Relaxed structures: NaNiO2

Films of NaNiO2 with (100) faces were cut to different thicknesses. Each has the bulk's composition, and bare surfaces. The in-plane lattice was held at the bulk's, and all atoms relaxed.

NaNiO2 (C2/m), spin-polarized, relaxed in PBEsol (Quantum ESPRESSO):
{"group": "C2/m", "cell": {"a": 5.374, "b": 2.831, "c": 5.536, "beta": 110.79}, "sites": [["Na", "2d", 0, 0.5, 0.5], ["Ni", "2a", 0, 0, 0], ["O", "4i", 0.2123, 0.5, 0.1929]]}

The (100) surface of NaNiO2 (C2/m), 7.5 Å film, spin-polarized, relaxed in PBEsol (Quantum ESPRESSO):
12
Lattice="5.5388 0 0 0 2.8292 0 0 0 20.1416" pbc="T T F"
O 1.123 0 6.411
Na 3.146 0 7.34
Ni 0.422 1.415 7.311
O 5.218 0 8.239
O 2.501 1.415 9.069
Ni 1.886 0 10.071
Na 4.656 1.415 10.071
O 1.271 1.415 11.073
O 4.093 0 11.902
Na 0.626 0 12.802
Ni 3.35 1.415 12.83
O 2.65 0 13.731

The (100) surface of NaNiO2 (C2/m), 10.0 Å film, spin-polarized, relaxed in PBEsol (Quantum ESPRESSO):
16
Lattice="5.5388 0 0 0 2.8292 0 0 0 22.6407" pbc="T T F"
O 1.455 0 6.561
Na 3.562 0 7.368
Ni 0.873 1.415 7.552
O 0.093 0 8.526
O 2.504 1.415 8.997
Ni 1.85 0 10.049
Na 4.611 1.415 10.036
O 1.192 1.415 11.094
O 3.524 0 11.547
Na 0.104 0 12.605
Ni 2.865 1.415 12.591
O 2.211 0 13.644
O 4.622 1.415 14.114
Ni 3.842 0 15.088
Na 1.153 1.415 15.273
O 3.26 1.415 16.079
